Computed properties of KNaOsO4 (I-4)

KNaOsO4 was built from RbNaOsO4 (I-4) by replacing Rb by K.

How was it computed?
HSE06: hybrid DFT, gave the structure
r2SCAN: meta-GGA DFT, relaxed for itself
MACE-MPA-0: machine-learned potential, relaxed for itself

Computing times, on virtual CPUs of a shared AMD EPYC server
Method | k-points | One run
HSE06 | 6×6×6 | 86 s on 2 CPUs
r2SCAN | 6×6×6 | 39 s on 1 CPU
r2SCAN (second run) | 6×6×6 | 28 s on 1 CPU
DD-r2SCANH | 3×3×3 | 53 s on 1 CPU
MACE-MPA-0 | n/a | under 1 s on 1 CPU
One run is the wall time to compute the 7-atom cell from scratch, at fixed geometry with those k-points, plus any analysis of its bands, orbitals and charges, which differs between methods. One run of DD-r2SCANH leaves out the run for its permittivity.

Spin-orbit coupling is left out of the properties listed below, though the crystal holds Os.

What does the calculation predict?
Property | Method and value
Band gap (eV) | HSE06 gives 2.51, r2SCAN gives 1.46
Formation energy (eV/atom) | HSE06 gives −1.295, r2SCAN gives −1.453, MACE-MPA-0 gives −1.495
Volume per atom (Å³) | HSE06 gives 20.06, r2SCAN gives 19.24, MACE-MPA-0 gives 20.88
Bulk modulus (GPa) | MACE-MPA-0 gives 7

In HSE06 the gap is indirect. The hybrid DD-r2SCANH in a DFT program disagrees on the band gap, giving 4.85 eV.

What is known of its stability?
At 0 K, HSE06 finds no imaginary vibration at the zone centre.

Where are the atoms?
The crystal is tetragonal (I-4). Its primitive cell in JSON:
{"lattice_angstrom": [[-3.04, 3.04, 3.798], [3.04, -3.04, 3.798], [3.04, 3.04, -3.798]], "species": ["O", "O", "O", "O", "Na", "K", "Os"], "fractional": [[0.9459, 0.5229, 0.1204], [0.1745, 0.0541, 0.577], [0.4025, 0.8255, 0.8796], [0.4771, 0.5975, 0.423], [0.5, 0.5, 0.0], [0.0, 0.0, 0.0], [0.25, 0.75, 0.5]]}